Crystal record: MgPd5As (P4/mmm)

MgPd5As was derived from MgPt5As (P4/mmm) by replacing Pt by Pd.

We optimised the atoms and lattice with plane-wave r2SCAN in our DFT code, keeping the symmetry. We then ran all-electron PBEsol+SOC (FLEUR) on the result. For comparison we relaxed it with the hybrid HSE06 (our DFT code) and PBEsol (our DFT code).

Computing times, on virtual CPUs of a shared AMD EPYC server
Method | k-points | One run
r2SCAN (our DFT code) | 9×9×5 | 35 s on 1 CPU
r2SCAN (VASP) | 9×9×5 | not given
PBEsol (our DFT code) | 9×9×5 | 28 s on 1 CPU
PBEsol+SOC (FLEUR) | 9×9×5 | not given
MN15-L (VASP) | 9×9×5 | not given
r2SCAN+D3(BJ) (our DFT code) | 9×9×5 | 50 s on 1 CPU
HSE06 (our DFT code) | 7×7×4 | 30 s on 4 CPUs
One run is the wall time to compute the 7-atom cell from scratch, at fixed geometry with those k-points, plus any analysis of its bands, orbitals and charges, which differs between methods.

HSE06 tends to make a metal's bands too wide and its moments too large, so a GGA is often nearer to measurement. The density of states is a broadened average over interpolated bands, and can be 20% or more from the value at the Fermi level itself.

Property | r2SCAN | HSE06 | PBEsol | PBEsol+SOC
Formation energy (eV/atom) | −0.534 | −0.701 | −0.515 | n/a
Volume per atom (Å³) | 15.74 | 15.68 | 15.43 | n/a
Bulk modulus (GPa) | n/a | 146 | 158 | n/a
Density of states at E_F (states/eV per atom) | 0.31 | 0.21 | 0.38 | 0.39
Shear modulus (GPa) | n/a | 59 | 62 | n/a
Debye temperature from elasticity (K) | n/a | 332 | 339 | n/a
Highest phonon at Γ (cm⁻¹) | 247 | 243 | 257 | n/a

It has no band gap in r2SCAN. It has none in HSE06 either.

At 0 K, r2SCAN finds no imaginary vibration at the zone centre.

data_MgPd5As
_symmetry_space_group_name_H-M 'P4/mmm'
_symmetry_Int_Tables_number 123
_cell_length_a 3.971
_cell_length_b 3.971
_cell_length_c 6.987
_cell_angle_alpha 90
_cell_angle_beta 90
_cell_angle_gamma 90
loop_
_atom_site_label
_atom_site_fract_x
_atom_site_fract_y
_atom_site_fract_z
Mg1 0 0 0
As1 0.5 0.5 0.5
Pd1 0.5 0.5 0
Pd2 0 0.5 0.2848